Crystal record: Er3Mn3Sb4 (Fdd2)

The starting structure is that of Pr3Cu3Sb4 (I-43d), with Pr replaced by Er, and Cu replaced by Mn.

Method
VASP relaxed the atoms and the lattice in PBE, with PBE PAW potentials (Mn_pv, Sb, Er_3), a 520 eV cutoff, Gaussian smearing of 0.1 eV and 4×4×4 k-points along the computed cell's own vectors. The spins are collinear and spin–orbit coupling is left out, so no moment has an orbital part. An atom's moment is the part within a sphere round it, so the atoms' moments needn't add up to the cell's. In a test, such moments on V to Ni lay typically 0.2 to 0.4 μB from measured ordered moments. In a test, a search of spin orders like the one below ended with antiparallel spins for three in four known antiferromagnets, and with parallel ones for seven in eight ferromagnets.

Computing times, on virtual CPUs of a shared server
Method | k-points | Work | Runs | Total CPU time
PBE (VASP) | 4×4×4 | 1 cell of 20 atoms, relaxed | 10 | 11 h
A total includes any relaxation, mostly from another method's geometry, and further runs for band edges, spin states, other properties or references, whose cells and meshes can differ.

The 4f electrons of Er are frozen in the core, as in Er³⁺, so no computed moment includes theirs. By Hund's rules the free ion has 9 μB, from spin and orbit together, and a crystal's field can lower that. The PBE formation energy is against the pure elements, each relaxed by the same method, and has no fitted corrections. In a test on known compounds, such values lay typically 0.05 eV per atom from measured enthalpies, and over 0.18 in one case of ten. It doesn't show whether the crystal is stable against other compounds.

Structure
The crystal is orthorhombic (Fdd2). Its 20-atom cell in POSCAR format:
Er3Mn3Sb4
1.0
-4.8754 4.8348 4.8348
4.8754 -4.9225 4.9225
4.8754 4.9225 -4.9225
Mn Sb Er
6 8 6
Direct
0.3833 0.2562 0.6292
0.1167 0.7459 0.8729
0.25 0.6276 0.3776
0.75 0.8776 0.1276
0.6167 0.3729 0.2459
0.8833 0.1292 0.7562
0.6347 0.5041 0.0027
0.5048 0.0012 0.6415
0.9952 0.6367 0.4965
0.8653 0.868 0.8694
0.4952 0.9965 0.1367
0.1347 0.5027 0.0041
0.0048 0.1415 0.5012
0.3653 0.3694 0.368
0.8604 0.2498 0.1143
0.6396 0.7539 0.3893
0.25 0.1066 0.8566
0.75 0.3566 0.6066
0.1396 0.8893 0.2539
0.3604 0.6143 0.7498

Spin moments in μB, without the 4f electrons of Er, in the same order of atoms:
PBE: 2.98 2.98 3.02 −3.02 −2.98 −2.98 0.01 0.00 0.00 0.01 0.00 −0.01 0.00 −0.01 0.06 0.06 0.00 0.00 −0.06 −0.06

Results
Net spin moment of the 20-atom cell, without the 4f electrons of Er: PBE gives 0.00 μB
Formation energy: PBE gives −0.372 eV/atom
Volume: PBE gives 23.21 Å³ per atom

In PBE the state given has antiparallel spins that cancel, and no gap or one of under 0.1 eV. Its spins started with sizes of 4 μB on Mn. The crystal was first relaxed from a start with parallel spins, and two other patterns of signs were then tried at that geometry. The lower lay 87 meV per atom of Mn below the first state, so it was relaxed in its turn and is the one given. The first had parallel spins, with a net moment of 20.74 μB for this cell. An order that wasn't tried may lie lower. The relaxation kept the symmetry of the atoms and their starting spins. Any distortions of under 0.02 Å were then averaged out. The crystal started in the space group I-43d and ended in Fdd2. That change may belong to this one state at 0 K, and need not be seen in a sample.